Crystal record: MgCd3ZnTe5 (R3m)

The starting structure is that of CdTe (F-43m), with 1/5 of the Cd replaced by Mg and 1/5 of the Cd replaced by Zn in one ordered arrangement.

VASP relaxed the cell in PBEsol, with PBE PAW potentials (Mg, Zn, Cd, Te), a 450 eV cutoff, Gaussian smearing of 0.02 eV. That geometry also served for LAK (VASP). A copy was also relaxed with the machine-learned potential SevenNet-0.

Computing times, on virtual CPUs of a shared server
Method | k-points | One run
PBEsol (VASP) | 6×6×6 | 4 min on 1 CPU
LAK (VASP) | 6×6×6 | 36 min on 6 CPUs
SevenNet-0 | n/a | under 1 s on 1 CPU
One run is the wall time to compute the 10-atom cell from scratch, at fixed geometry with those k-points, plus any analysis of its bands, orbitals and charges, which differs between methods.

Spin-orbit coupling is left out of the properties listed below, though the crystal holds Te.

The crystal is trigonal (R3m). Its primitive cell in POSCAR format:
MgCd3ZnTe5
1.0
-4.5213 0 0
2.2606 -3.9156 0
2.2606 1.3052 18.509
Mg Zn Cd Te
1 1 3 5
Direct
0.5988 0.7994 0.3982
0.0009 0.0004 0.0013
0.2037 0.6018 0.8055
0.4002 0.2001 0.6003
0.7956 0.3978 0.1934
0.906 0.953 0.859
0.1028 0.5514 0.6541
0.2991 0.1496 0.4487
0.4985 0.7493 0.2478
0.6945 0.3472 0.0417

Property | Method and value
Band gap (eV) | PBEsol gives 0.84, LAK gives 1.61
Formation energy (eV/atom) | PBEsol gives −0.458, SevenNet-0 gives −0.563
Volume per atom (Å³) | PBEsol gives 32.77, SevenNet-0 gives 34.58
Bulk modulus (GPa) | PBEsol gives 42, SevenNet-0 gives 36
Harmonic-mean electron mass (m_e) | PBEsol gives 0.083
Harmonic-mean hole mass (m_e) | PBEsol gives 0.19

In PBEsol the gap is direct; the valence edge is mainly Te p; the conduction edge is mainly Te s, Zn s and Cd s.

At 0 K, PBEsol finds no imaginary vibration at the zone centre.